BiMn2CoO6 (Cmc21)

The starting structure is that of Cd2BiVO6 (Cmc21), with Cd replaced by Mn, and V replaced by Co.

Method
VASP relaxed the atoms and the lattice in PBE+U, with PBE PAW potentials (O, Mn_pv, Co, Bi), a 520 eV cutoff, Gaussian smearing of 0.05 eV, U = 3.9 eV on Mn d, U = 3.32 eV on Co d and 4×4×4 k-points along the computed cell's own vectors. r2SCAN was run once at that geometry, with no U, from the same starting spins. The spins are collinear and spin–orbit coupling is left out, so no moment has an orbital part. An atom's moment is the part within a sphere round it, so the atoms' moments needn't add up to the cell's. In a test, such moments on V to Ni lay typically 0.2 to 0.4 μB from measured ordered moments. In a test, a search of spin orders like the one below ended with antiparallel spins for three in four known antiferromagnets, and with parallel ones for seven in eight ferromagnets.

Computing times, on virtual CPUs of a shared Intel Xeon server
Method | k-points | Work | Runs | Total CPU time
PBE+U (VASP) | 4×4×4 | 1 cell of 20 atoms, relaxed | 23 | 11 h
r2SCAN (VASP) | 4×4×4 | 1 cell of 20 atoms, fixed geometry | 1 | 72 min
A total includes any relaxation, mostly from another method's geometry, and further runs for band edges, spin states, other properties or references, whose cells and meshes can differ.

The PBE+U formation energy is against the pure elements, each relaxed by the same method but with no U on Mn or Co. It includes the fitted corrections of Wang et al. (2021) that the Materials Project uses: −0.687 eV for each O, −1.668 eV for each Mn and −1.638 eV for each Co. In a test on known compounds, such values lay typically 0.05 eV per atom from measured enthalpies, and over 0.18 in one case of ten. It doesn't show whether the crystal is stable against other compounds.

Structure
The crystal is orthorhombic, Cmc21 (No. 36), with a = 8.073 Å, b = 10.985 Å, c = 5.710 Å. These and the sites are of the conventional cell, and the computed one has 20 atoms.

Element | Site | Position | Spin moment in PBE+U (μB) | Spin moment in r2SCAN (μB)
O | 8b | 0.3331, 0.2180, 0.1133 | −0.22 | −0.21
O | 8b | 0.1828, 0.4783, 0.2604 | 0.00 | 0.04
O | 4a | 0, 0.1907, 0.1318 | −0.18 | −0.16
O | 4a | 0, 0.0249, 0.4904 | −0.22 | −0.20
Mn | 8b | 0.1875, 0.0903, 0.0169 | 3.82 | 3.66
Co | 4a | 0, 0.1955, 0.4637 | −2.93 | −2.84
Bi | 4a | 0, 0.6112, 0.4228 | 0.02 | 0.03

Results
Net spin moment of the 20-atom cell: PBE+U gives 8.00 μB, r2SCAN gives 7.99 μB
Formation energy: PBE+U gives −1.664 eV/atom
Volume: PBE+U gives 12.66 Å³ per atom

In PBE+U the state given has antiparallel spins that don't cancel, and a gap at the computed k-points. Its spins started with sizes of 5 μB on Mn and 4 μB on Co. The crystal was first relaxed from a start with parallel spins, and two other patterns of signs were then tried at that geometry. The lower lay 110 meV per atom of Co or Mn below the first state, so it was relaxed in its turn and is the one given. The first had parallel spins, with a net moment of 24.00 μB for this cell. An order that wasn't tried may lie lower. The relaxation kept the symmetry of the atoms and their starting spins. Any distortions of under 0.02 Å were then averaged out.